Tetragonal Co2Pt3Ni3 from first principles

This crystal was modelled from Fe2Pt3Ni3 (P4mm; itself made from Ni3Fe by substitution) by replacing Fe by Co.

Method
PBEsol: plane-wave DFT (Quantum ESPRESSO), gave the structure
SevenNet-0: machine-learned potential, relaxed for itself

Computing times, on virtual CPUs of a shared server
Method | k-points | One run
PBEsol (Quantum ESPRESSO) | 10×10×5 | 4.2 min on 8 CPUs
SevenNet-0 | n/a | under 1 s on 1 CPU
One run is the wall time to compute the 8-atom cell from scratch, at fixed geometry with those k-points, plus any analysis of its bands, orbitals and charges, which differs between methods.

The density of states is a broadened average over interpolated bands, and can be 20% or more from the value at the Fermi level itself. The spins were started parallel, and another order may lie lower.

Structure
{"space_group": "P4mm (No. 99)", "abc_angstrom": [3.723, 3.723, 7.111], "angles": [90, 90, 90], "sites": [["Co", "1a", 0, 0, 0.0177], ["Co", "1a", 0, 0, 0.4843], ["Ni", "1b", 0.5, 0.5, 0.0163], ["Ni", "2c", 0, 0.5, 0.2397], ["Pt", "1b", 0.5, 0.5, 0.4799], ["Pt", "2c", 0, 0.5, 0.7612]]}

Properties
Property | PBEsol | SevenNet-0
Formation energy (eV/atom) | −0.014 | 0.053
Spin moment per atom (μB) | 0.88 | n/a
Volume per atom (Å³) | 12.32 | 12.81
Bulk modulus (GPa) | n/a | 178
Density of states at E_F (states/eV per atom) | 1.41 | n/a

It has no band gap in PBEsol, and the states at the Fermi level are mainly Co d and Ni d.

Stability
At 0 K, SevenNet-0 finds no imaginary vibration in a supercell of 32 atoms.